Relaxed structures: TiNiPt2AlGa

The Ga and Al atoms of TiNiPt2AlGa were arranged in different patterns on the sites that they share. All patterns used one cell of 24 atoms with 8 of these sites, and the atoms and the lattice relaxed.

TiNiPt2AlGa (Pmm2), Pmm2 order with 0% unlike pairs, relaxed in r2SCAN:
{"group": "Pmm2", "cell": {"a": 3.871, "b": 3.915, "c": 22.463}, "sites": [["Al", "1a", 0, 0, 0.247], ["Al", "1b", 0, 0.5, 0.4939], ["Al", "1c", 0.5, 0, 0.4963], ["Al", "1d", 0.5, 0.5, 0.2448], ["Ga", "1a", 0, 0, 0.7483], ["Ga", "1b", 0, 0.5, 0.9955], ["Ga", "1c", 0.5, 0, 0.9991], ["Ga", "1d", 0.5, 0.5, 0.7447], ["Ni", "1a", 0, 0, 0.423], ["Ni", "1a", 0, 0, 0.9245], ["Ni", "1c", 0.5, 0, 0.1741], ["Ni", "1c", 0.5, 0, 0.6735], ["Pt", "1b", 0, 0.5, 0.1685], ["Pt", "1b", 0, 0.5, 0.3255], ["Pt", "1b", 0, 0.5, 0.6645], ["Pt", "1b", 0, 0.5, 0.8278], ["Pt", "1d", 0.5, 0.5, 0.0787], ["Pt", "1d", 0.5, 0.5, 0.4174], ["Pt", "1d", 0.5, 0.5, 0.5747], ["Pt", "1d", 0.5, 0.5, 0.9157], ["Ti", "1a", 0, 0, 0.0905], ["Ti", "1a", 0, 0, 0.5906], ["Ti", "1c", 0.5, 0, 0.3407], ["Ti", "1c", 0.5, 0, 0.8405]]}

TiNiPt2AlGa (Pmm2), Pmm2 order with 0% unlike pairs, relaxed in PBEsol:
{"group": "Pmm2", "cell": {"a": 3.862, "b": 3.898, "c": 22.333}, "sites": [["Al", "1a", 0, 0, 0.2471], ["Al", "1b", 0, 0.5, 0.4944], ["Al", "1c", 0.5, 0, 0.4966], ["Al", "1d", 0.5, 0.5, 0.2449], ["Ga", "1a", 0, 0, 0.7485], ["Ga", "1b", 0, 0.5, 0.9957], ["Ga", "1c", 0.5, 0, 0.9991], ["Ga", "1d", 0.5, 0.5, 0.7451], ["Ni", "1a", 0, 0, 0.4219], ["Ni", "1a", 0, 0, 0.923], ["Ni", "1c", 0.5, 0, 0.1728], ["Ni", "1c", 0.5, 0, 0.6722], ["Pt", "1b", 0, 0.5, 0.1681], ["Pt", "1b", 0, 0.5, 0.3264], ["Pt", "1b", 0, 0.5, 0.6648], ["Pt", "1b", 0, 0.5, 0.8286], ["Pt", "1d", 0.5, 0.5, 0.0793], ["Pt", "1d", 0.5, 0.5, 0.4172], ["Pt", "1d", 0.5, 0.5, 0.5759], ["Pt", "1d", 0.5, 0.5, 0.9158], ["Ti", "1a", 0, 0, 0.0904], ["Ti", "1a", 0, 0, 0.5909], ["Ti", "1c", 0.5, 0, 0.3408], ["Ti", "1c", 0.5, 0, 0.8406]]}

TiNiPt2AlGa (Amm2), relaxed in r2SCAN:
{"group": "Amm2", "cell": {"a": 3.852, "b": 3.931, "c": 11.233}, "sites": [["Al", "2a", 0, 0, 0.5038], ["Ga", "2b", 0.5, 0, 0.0066], ["Ni", "2a", 0, 0, 0.1509], ["Pt", "2b", 0.5, 0, 0.3426], ["Pt", "2b", 0.5, 0, 0.6639], ["Ti", "2a", 0, 0, 0.8172]]}

TiNiPt2AlGa (Amm2), relaxed in PBEsol:
{"group": "Amm2", "cell": {"a": 3.839, "b": 3.916, "c": 11.176}, "sites": [["Al", "2a", 0, 0, 0.5034], ["Ga", "2b", 0.5, 0, 0.0062], ["Ni", "2a", 0, 0, 0.153], ["Pt", "2b", 0.5, 0, 0.3411], ["Pt", "2b", 0.5, 0, 0.6643], ["Ti", "2a", 0, 0, 0.8171]]}

TiNiPt2AlGa (Pmm2), Pmm2 order with 100% unlike pairs, relaxed in r2SCAN:
{"group": "Pmm2", "cell": {"a": 3.815, "b": 3.947, "c": 22.574}, "sites": [["Al", "1a", 0, 0, 0.7477], ["Al", "1b", 0, 0.5, 0.4955], ["Al", "1b", 0, 0.5, 0.9954], ["Al", "1d", 0.5, 0.5, 0.2455], ["Ga", "1a", 0, 0, 0.2499], ["Ga", "1c", 0.5, 0, 0.4999], ["Ga", "1c", 0.5, 0, 0.9998], ["Ga", "1d", 0.5, 0.5, 0.7467], ["Ni", "1a", 0, 0, 0.4252], ["Ni", "1a", 0, 0, 0.925], ["Ni", "1c", 0.5, 0, 0.175], ["Ni", "1c", 0.5, 0, 0.6751], ["Pt", "1b", 0, 0.5, 0.1678], ["Pt", "1b", 0, 0.5, 0.3273], ["Pt", "1b", 0, 0.5, 0.6676], ["Pt", "1b", 0, 0.5, 0.8271], ["Pt", "1d", 0.5, 0.5, 0.0773], ["Pt", "1d", 0.5, 0.5, 0.4179], ["Pt", "1d", 0.5, 0.5, 0.5779], ["Pt", "1d", 0.5, 0.5, 0.9177], ["Ti", "1a", 0, 0, 0.0922], ["Ti", "1a", 0, 0, 0.5916], ["Ti", "1c", 0.5, 0, 0.3423], ["Ti", "1c", 0.5, 0, 0.8425]]}

TiNiPt2AlGa (Pmm2), Pmm2 order with 100% unlike pairs, relaxed in PBEsol:
{"group": "Pmm2", "cell": {"a": 3.814, "b": 3.924, "c": 22.435}, "sites": [["Al", "1a", 0, 0, 0.7479], ["Al", "1b", 0, 0.5, 0.4957], ["Al", "1b", 0, 0.5, 0.9957], ["Al", "1d", 0.5, 0.5, 0.2458], ["Ga", "1a", 0, 0, 0.25], ["Ga", "1c", 0.5, 0, 0.5], ["Ga", "1c", 0.5, 0, 0], ["Ga", "1d", 0.5, 0.5, 0.747], ["Ni", "1a", 0, 0, 0.4239], ["Ni", "1a", 0, 0, 0.9237], ["Ni", "1c", 0.5, 0, 0.1737], ["Ni", "1c", 0.5, 0, 0.6739], ["Pt", "1b", 0, 0.5, 0.1677], ["Pt", "1b", 0, 0.5, 0.3283], ["Pt", "1b", 0, 0.5, 0.6675], ["Pt", "1b", 0, 0.5, 0.8281], ["Pt", "1d", 0.5, 0.5, 0.0782], ["Pt", "1d", 0.5, 0.5, 0.4178], ["Pt", "1d", 0.5, 0.5, 0.5788], ["Pt", "1d", 0.5, 0.5, 0.9176], ["Ti", "1a", 0, 0, 0.0923], ["Ti", "1a", 0, 0, 0.5917], ["Ti", "1c", 0.5, 0, 0.3423], ["Ti", "1c", 0.5, 0, 0.8425]]}

TiNiPt2AlGa (Pmm2), Pmm2 order with 50% unlike pairs, relaxed in r2SCAN:
{"group": "Pmm2", "cell": {"a": 3.82, "b": 3.947, "c": 22.555}, "sites": [["Al", "1a", 0, 0, 0.7476], ["Al", "1b", 0, 0.5, 0.4956], ["Al", "1d", 0.5, 0.5, 0.2456], ["Al", "1d", 0.5, 0.5, 0.7455], ["Ga", "1a", 0, 0, 0.25], ["Ga", "1b", 0, 0.5, 0.9962], ["Ga", "1c", 0.5, 0, 0.5], ["Ga", "1c", 0.5, 0, 0.9997], ["Ni", "1a", 0, 0, 0.4254], ["Ni", "1a", 0, 0, 0.9256], ["Ni", "1c", 0.5, 0, 0.1751], ["Ni", "1c", 0.5, 0, 0.6746], ["Pt", "1b", 0, 0.5, 0.1682], ["Pt", "1b", 0, 0.5, 0.3275], ["Pt", "1b", 0, 0.5, 0.6689], ["Pt", "1b", 0, 0.5, 0.8257], ["Pt", "1d", 0.5, 0.5, 0.0786], ["Pt", "1d", 0.5, 0.5, 0.418], ["Pt", "1d", 0.5, 0.5, 0.5778], ["Pt", "1d", 0.5, 0.5, 0.9157], ["Ti", "1a", 0, 0, 0.0921], ["Ti", "1a", 0, 0, 0.5918], ["Ti", "1c", 0.5, 0, 0.3424], ["Ti", "1c", 0.5, 0, 0.8422]]}

TiNiPt2AlGa (Pmm2), Pmm2 order with 50% unlike pairs, relaxed in PBEsol:
{"group": "Pmm2", "cell": {"a": 3.819, "b": 3.926, "c": 22.407}, "sites": [["Al", "1a", 0, 0, 0.7479], ["Al", "1b", 0, 0.5, 0.4958], ["Al", "1d", 0.5, 0.5, 0.2458], ["Al", "1d", 0.5, 0.5, 0.7458], ["Ga", "1a", 0, 0, 0.2501], ["Ga", "1b", 0, 0.5, 0.9965], ["Ga", "1c", 0.5, 0, 0.5001], ["Ga", "1c", 0.5, 0, 0.9998], ["Ni", "1a", 0, 0, 0.424], ["Ni", "1a", 0, 0, 0.9243], ["Ni", "1c", 0.5, 0, 0.1736], ["Ni", "1c", 0.5, 0, 0.6736], ["Pt", "1b", 0, 0.5, 0.168], ["Pt", "1b", 0, 0.5, 0.3284], ["Pt", "1b", 0, 0.5, 0.6686], ["Pt", "1b", 0, 0.5, 0.8269], ["Pt", "1d", 0.5, 0.5, 0.0794], ["Pt", "1d", 0.5, 0.5, 0.4178], ["Pt", "1d", 0.5, 0.5, 0.5786], ["Pt", "1d", 0.5, 0.5, 0.916], ["Ti", "1a", 0, 0, 0.092], ["Ti", "1a", 0, 0, 0.5918], ["Ti", "1c", 0.5, 0, 0.3424], ["Ti", "1c", 0.5, 0, 0.8424]]}
